Relaxed structures: Hf3ZrS8

A uniaxial stress strained Hf3ZrS8 along [001]. Positive strain is tensile. Indices refer to the conventional cell of the ordered crystal (C2/m). On the hexagonal axes of the simpler crystal in which Zr and Hf aren't told apart, [001] is of the type <10-10>. The atoms and the rest of the lattice relaxed, so that the only stress is the imposed one.

Hf3ZrS8 (C2/m), -0.8% uniaxial strain along [001], relaxed in PBE+D3(BJ) (GPAW):
{"group": "C2/m", "cell": {"a": 13.057, "b": 3.62, "c": 12.412, "beta": 118.2}, "sites": [["Hf", "2b", 0, 0.5, 0], ["Hf", "4i", 0, 0, 0.2496], ["S", "4i", 0.127, 0, 0.9804], ["S", "4i", 0.1271, 0.5, 0.7314], ["S", "4i", 0.1271, 0.5, 0.23], ["S", "4i", 0.1275, 0, 0.4793], ["Zr", "2d", 0, 0.5, 0.5]]}

Hf3ZrS8 (C2/m), +0.8% uniaxial strain along [001], relaxed in PBE+D3(BJ) (GPAW):
{"group": "C2/m", "cell": {"a": 13.109, "b": 3.609, "c": 12.612, "beta": 118.89}, "sites": [["Hf", "2b", 0, 0.5, 0], ["Hf", "4i", 0, 0, 0.2496], ["S", "4i", 0.1264, 0, 0.9801], ["S", "4i", 0.1265, 0.5, 0.731], ["S", "4i", 0.1265, 0.5, 0.2296], ["S", "4i", 0.1268, 0, 0.4788], ["Zr", "2d", 0, 0.5, 0.5]]}

Hf3ZrS8 (C2/m), +1.6% uniaxial strain along [001], relaxed in PBE+D3(BJ) (GPAW):
{"group": "C2/m", "cell": {"a": 13.133, "b": 3.605, "c": 12.712, "beta": 119.22}, "sites": [["Hf", "2b", 0, 0.5, 0], ["Hf", "4i", 0, 0, 0.7505], ["S", "4i", 0.1261, 0, 0.9799], ["S", "4i", 0.1262, 0.5, 0.7308], ["S", "4i", 0.1262, 0.5, 0.2294], ["S", "4i", 0.1265, 0, 0.4786], ["Zr", "2d", 0, 0.5, 0.5]]}

Hf3ZrS8 (C2/m), +1.6% uniaxial strain along [001], other dimensions held, relaxed in PBE+D3(BJ) (GPAW):
{"group": "C2/m", "cell": {"a": 13.132, "b": 3.614, "c": 12.712, "beta": 118.93}, "sites": [["Hf", "2b", 0, 0.5, 0], ["Hf", "4i", 0, 0, 0.7505], ["S", "4i", 0.1256, 0, 0.9792], ["S", "4i", 0.1257, 0.5, 0.2287], ["S", "4i", 0.1257, 0.5, 0.7301], ["S", "4i", 0.126, 0, 0.4778], ["Zr", "2d", 0, 0.5, 0.5]]}
